Relaxed structures: Zn2AsBr

Sheets with different numbers of (0001) layers were taken from layered Zn2AsBr, stacked as in the bulk. Indices refer to the conventional cell of the ordered crystal (R3m). Each sheet stands free in vacuum, and its atoms and in-plane lattice relaxed.

Zn2AsBr (R3m), relaxed in PBE+D3(BJ) (GPAW):
{"group": "R3m", "cell": {"a": 4.124, "c": 20.313}, "sites": [["As", "3a", 0, 0, 0.116], ["Br", "3a", 0, 0, 0.6252], ["Zn", "3a", 0, 0, 0.2317], ["Zn", "3a", 0, 0, 0.777]]}

A sheet of Zn2AsBr (R3m), 1 layer, relaxed in PBE+D3(BJ) (GPAW):
4
Lattice="4.1171 0 0 -2.0586 3.5655 0 0 0 16.7134" pbc="T T F"
Br 2.059 1.189 6.534
Zn 0 2.377 7.775
Zn 0 0 10.133
As 0 2.377 10.138

A sheet of Zn2AsBr (R3m), 2 layers, relaxed in PBE+D3(BJ) (GPAW):
8
Lattice="4.1177 0 0 -2.0589 3.566 0 0 0 23.9985" pbc="T T F"
Br 2.059 1.189 6.759
Zn 0 2.377 7.982
As 0 2.377 10.343
Zn 0 0 10.46
Br 0 0 13.589
Zn 2.059 1.189 14.813
As 2.059 1.189 17.176
Zn 0 2.377 17.177

A sheet of Zn2AsBr (R3m), 3 layers, relaxed in PBE+D3(BJ) (GPAW):
12
Lattice="4.1195 0 0 -2.0597 3.5676 0 0 0 31.2835" pbc="T T F"
Br 2.06 1.189 7.002
Zn 0 2.378 8.228
As 0 2.378 10.587
Zn 0 0 10.711
Br 0 0 13.821
Zn 2.06 1.189 15.043
As 2.06 1.189 17.397
Zn 0 2.378 17.485
Br 0 2.378 20.624
Zn 0 0 21.846
As 0 0 24.209
Zn 2.06 1.189 24.207
